Relaxed structures: SrRhGe3

Films of SrRhGe3 with (100) faces were cut to different thicknesses. Each has the bulk's composition, and bare surfaces. The in-plane lattice was held at the bulk's, and all atoms relaxed.

SrRhGe3 (I4mm), relaxed in PBEsol:
{"group": "I4mm", "cell": {"a": 4.424, "c": 10.078}, "sites": [["Ge", "2a", 0, 0, 0.4095], ["Ge", "4b", 0, 0.5, 0.2526], ["Rh", "2a", 0, 0, 0.6482], ["Sr", "2a", 0, 0, 0.9994]]}

The (100) surface of SrRhGe3 (I4mm), 4.4 Å film, relaxed in r2SCAN:
10
Lattice="4.4594 0 0 0 10.1241 0 0 0 15.2089" pbc="T T F"
Ge 0 2.446 6.289
Sr 2.23 4.996 6.362
Ge 0 7.66 6.351
Rh 2.23 8.606 6.745
Ge 2.23 0.972 6.779
Ge 0 6.034 8.43
Rh 0 3.543 8.464
Sr 0 10.058 8.847
Ge 2.23 2.598 8.858
Ge 2.23 7.509 8.919

The (100) surface of SrRhGe3 (I4mm), 4.4 Å film, relaxed in PBEsol:
10
Lattice="4.4244 0 0 0 10.0767 0 0 0 15.2089" pbc="T T F"
Ge 0 2.443 6.29
Sr 2.212 4.983 6.416
Ge 0 7.618 6.394
Ge 2.212 0.955 6.735
Rh 2.212 8.565 6.738
Rh 0 3.527 8.471
Ge 0 5.994 8.473
Ge 2.212 2.58 8.815
Sr 0 10.021 8.793
Ge 2.212 7.481 8.919

The (100) surface of SrRhGe3 (I4mm), 6.6 Å film, relaxed in r2SCAN:
15
Lattice="4.4594 0 0 0 10.1241 0 0 0 17.4177" pbc="T T F"
Ge 2.23 0.976 6.55
Ge 0 2.502 6.456
Sr 2.23 5.022 6.534
Ge 0 7.637 6.514
Rh 2.23 8.623 6.595
Ge 2.23 2.424 8.709
Rh 0 3.535 8.709
Ge 0 5.999 8.709
Ge 2.23 7.509 8.709
Sr 0 10.114 8.709
Rh 2.23 8.623 10.823
Ge 2.23 0.976 10.868
Sr 2.23 5.022 10.884
Ge 0 7.637 10.903
Ge 0 2.502 10.962

The (100) surface of SrRhGe3 (I4mm), 6.6 Å film, relaxed in PBEsol:
15
Lattice="4.4244 0 0 0 10.0767 0 0 0 17.4177" pbc="T T F"
Ge 2.212 0.96 6.549
Ge 0 2.491 6.468
Ge 0 7.603 6.525
Sr 2.212 5.001 6.566
Rh 2.212 8.586 6.597
Ge 2.212 2.409 8.709
Rh 0 3.525 8.709
Ge 0 5.963 8.709
Ge 2.212 7.48 8.709
Sr 0 10.07 8.709
Rh 2.212 8.586 10.821
Ge 2.212 0.96 10.869
Sr 2.212 5.001 10.852
Ge 0 7.603 10.893
Ge 0 2.491 10.95

The (100) surface of SrRhGe3 (I4mm), 8.8 Å film, relaxed in r2SCAN:
20
Lattice="4.4594 0 0 0 10.1241 0 0 0 19.6266" pbc="T T F"
Ge 2.23 0.925 6.529
Ge 0 2.402 6.473
Sr 2.23 5.099 6.542
Ge 0 7.636 6.482
Rh 2.23 8.625 6.661
Rh 0 3.584 8.626
Ge 2.23 2.493 8.67
Ge 0 6.022 8.734
Sr 0 10.091 8.74
Ge 2.23 7.542 8.8
Ge 0 2.48 10.826
Ge 2.23 0.96 10.892
Sr 2.23 5.029 10.886
Ge 0 7.555 10.956
Rh 2.23 8.646 11
Rh 0 3.563 12.965
Sr 0 0.037 13.084
Ge 2.23 2.574 13.144
Ge 0 5.987 13.097
Ge 2.23 7.464 13.153

The (100) surface of SrRhGe3 (I4mm), 8.8 Å film, relaxed in PBEsol:
20
Lattice="4.4244 0 0 0 10.0767 0 0 0 19.6266" pbc="T T F"
Ge 2.212 0.908 6.52
Ge 0 2.389 6.491
Ge 0 7.602 6.513
Sr 2.212 5.082 6.594
Rh 2.212 8.583 6.667
Rh 0 3.573 8.63
Ge 2.212 2.477 8.665
Sr 0 10.048 8.745
Ge 0 5.991 8.755
Ge 2.212 7.513 8.81
Ge 0 2.475 10.817
Ge 2.212 0.953 10.871
Sr 2.212 5.009 10.881
Ge 0 7.516 10.961
Rh 2.212 8.611 10.997
Sr 0 0.044 13.033
Rh 0 3.545 12.959
Ge 2.212 2.564 13.114
Ge 0 5.947 13.106
Ge 2.212 7.427 13.136
